Relaxed structures: Cr3Si

In Cr3Si, one Cr atom in 24 was replaced by Mn or Co. All runs used one cell of 32 atoms, in which the atoms and the lattice relaxed.

Mn substituting for Cr in Cr3Si (Pm-3n), 1 in 24, relaxed in r2SCAN (VASP):
{"group": "I-4m2", "cell": {"a": 8.935, "c": 8.945}, "sites": [["Cr", "2b", 0, 0, 0.5], ["Cr", "2c", 0, 0.5, 0.25], ["Cr", "2d", 0, 0.5, 0.75], ["Cr", "4e", 0, 0, 0.2513], ["Cr", "4f", 0, 0.5, 0.0004], ["Cr", "16j", 0.1248, 0.2502, 0.3746], ["Cr", "16j", 0.1249, 0.25, 0.8747], ["Mn", "2a", 0, 0, 0], ["Si", "8i", 0, 0.2487, 0.1241], ["Si", "8i", 0, 0.2501, 0.6246]]}

Mn substituting for Cr in Cr3Si (Pm-3n), 1 in 24, relaxed in PBEsol (VASP):
{"group": "I-4m2", "cell": {"a": 8.92, "c": 8.925}, "sites": [["Cr", "2b", 0, 0, 0.5], ["Cr", "2c", 0, 0.5, 0.25], ["Cr", "2d", 0, 0.5, 0.75], ["Cr", "4e", 0, 0, 0.2507], ["Cr", "4f", 0, 0.5, 0.0003], ["Cr", "16j", 0.1248, 0.2502, 0.3746], ["Cr", "16j", 0.1249, 0.25, 0.8747], ["Mn", "2a", 0, 0, 0], ["Si", "8i", 0, 0.2489, 0.1242], ["Si", "8i", 0, 0.25, 0.6246]]}

Co substituting for Cr in Cr3Si (Pm-3n), 1 in 24, relaxed in r2SCAN (VASP):
{"group": "I-4m2", "cell": {"a": 8.926, "c": 8.965}, "sites": [["Co", "2a", 0, 0, 0], ["Cr", "2b", 0, 0, 0.5], ["Cr", "2c", 0, 0.5, 0.25], ["Cr", "2d", 0, 0.5, 0.75], ["Cr", "4e", 0, 0, 0.2561], ["Cr", "4f", 0, 0.5, 0.0008], ["Cr", "16j", 0.1247, 0.2503, 0.3742], ["Cr", "16j", 0.1252, 0.2504, 0.8736], ["Si", "8i", 0, 0.247, 0.1228], ["Si", "8i", 0, 0.2507, 0.6238]]}

Co substituting for Cr in Cr3Si (Pm-3n), 1 in 24, relaxed in PBEsol (VASP):
{"group": "I-4m2", "cell": {"a": 8.911, "c": 8.946}, "sites": [["Co", "2a", 0, 0, 0], ["Cr", "2b", 0, 0, 0.5], ["Cr", "2c", 0, 0.5, 0.25], ["Cr", "2d", 0, 0.5, 0.75], ["Cr", "4e", 0, 0, 0.2555], ["Cr", "4f", 0, 0.5, 0.0007], ["Cr", "16j", 0.1248, 0.2503, 0.3743], ["Cr", "16j", 0.1251, 0.2505, 0.8736], ["Si", "8i", 0, 0.247, 0.1231], ["Si", "8i", 0, 0.2506, 0.6237]]}
